Relaxed structures: CuBS2

In CuBS2, every S atom was replaced by O, Se or Te. Each began in the structure of CuBS2, and the atoms and the lattice relaxed within its symmetry.

CuBO2 (I-42d), relaxed in PBEsol (VASP):
{"group": "I-42d", "cell": {"a": 4.303, "c": 6.894}, "sites": [["B", "4b", 0, 0, 0.5], ["Cu", "4a", 0, 0, 0], ["O", "8d", 0.1338, 0.25, 0.625]]}

CuBO2 (I-42d), relaxed in LDA (GPAW):
{"group": "I-42d", "cell": {"a": 4.251, "c": 6.845}, "sites": [["B", "4b", 0, 0, 0.5], ["Cu", "4a", 0, 0, 0], ["O", "8d", 0.1356, 0.25, 0.625]]}

CuBSe2 (I-42d), relaxed in PBEsol (VASP):
{"group": "I-42d", "cell": {"a": 5.248, "c": 9.647}, "sites": [["B", "4b", 0, 0, 0.5], ["Cu", "4a", 0, 0, 0], ["Se", "8d", 0.205, 0.25, 0.625]]}

CuBTe2 (I-42d), relaxed in LDA (GPAW):
{"group": "I-42d", "cell": {"a": 5.555, "c": 10.577}, "sites": [["B", "4b", 0, 0, 0.5], ["Cu", "4a", 0, 0, 0], ["Te", "8d", 0.2172, 0.25, 0.625]]}

CuBSe2 (I-42d), held on the lattice of CuBS2, relaxed in PBEsol (VASP):
{"group": "I-42d", "cell": {"a": 4.946, "c": 9.012}, "sites": [["B", "4b", 0, 0, 0.5], ["Cu", "4a", 0, 0, 0], ["Se", "8d", 0.2061, 0.25, 0.625]]}

CuBSe2 (I-42d), held on the lattice of CuBS2, relaxed in LDA (GPAW):
{"group": "I-42d", "cell": {"a": 4.896, "c": 8.969}, "sites": [["B", "4b", 0, 0, 0.5], ["Cu", "4a", 0, 0, 0], ["Se", "8d", 0.2063, 0.25, 0.625]]}
